Relaxed structures: Nb2Mn3Pt

In Nb2Mn3Pt, one Pt atom in 4 was replaced by Zn or Au. All runs used one cell of 24 atoms, in which the atoms and the lattice relaxed.

Zn substituting for Pt in Nb2Mn3Pt (R-3m), 1 in 4, relaxed in r2SCAN:
{"group": "R-3m", "cell": {"a": 9.482, "c": 12.662}, "sites": [["Mn", "18g", 0, 0.2484, 0.5], ["Mn", "18h", 0.0819, 0.1637, 0.1655], ["Nb", "6c", 0, 0, 0.3824], ["Nb", "18h", 0.0028, 0.5014, 0.617], ["Pt", "9e", 0, 0.5, 0], ["Zn", "3a", 0, 0, 0]]}

Zn substituting for Pt in Nb2Mn3Pt (R-3m), 1 in 4, relaxed in PBEsol:
{"group": "R-3m", "cell": {"a": 9.464, "c": 12.49}, "sites": [["Mn", "18g", 0, 0.2481, 0.5], ["Mn", "18h", 0.0817, 0.1635, 0.1658], ["Nb", "6c", 0, 0, 0.3805], ["Nb", "18h", 0.0026, 0.5013, 0.6187], ["Pt", "9e", 0, 0.5, 0], ["Zn", "3a", 0, 0, 0]]}

Au substituting for Pt in Nb2Mn3Pt (R-3m), 1 in 4, relaxed in r2SCAN:
{"group": "R-3m", "cell": {"a": 9.483, "c": 12.839}, "sites": [["Au", "3a", 0, 0, 0], ["Mn", "18g", 0, 0.2493, 0.5], ["Mn", "18h", 0.0834, 0.1668, 0.1679], ["Nb", "6c", 0, 0, 0.3845], ["Nb", "18h", 0.0019, 0.5009, 0.3848], ["Pt", "9e", 0, 0.5, 0]]}

Au substituting for Pt in Nb2Mn3Pt (R-3m), 1 in 4, relaxed in PBEsol:
{"group": "R-3m", "cell": {"a": 9.468, "c": 12.649}, "sites": [["Au", "3a", 0, 0, 0], ["Mn", "18g", 0, 0.2493, 0.5], ["Mn", "18h", 0.0834, 0.1668, 0.168], ["Nb", "6c", 0, 0, 0.3824], ["Nb", "18h", 0.0018, 0.5009, 0.3828], ["Pt", "9e", 0, 0.5, 0]]}
